Relaxed structures: ScPt3

In ScPt3, every Sc atom was replaced by Y, In or Lu. Each began in the structure of ScPt3, and the atoms and the lattice relaxed within its symmetry.

YPt3 (Pm-3m), held on the lattice of ScPt3, relaxed in r2SCAN:
{"group": "Pm-3m", "cell": {"a": 3.979}, "sites": [["Pt", "3c", 0, 0.5, 0.5], ["Y", "1a", 0, 0, 0]]}
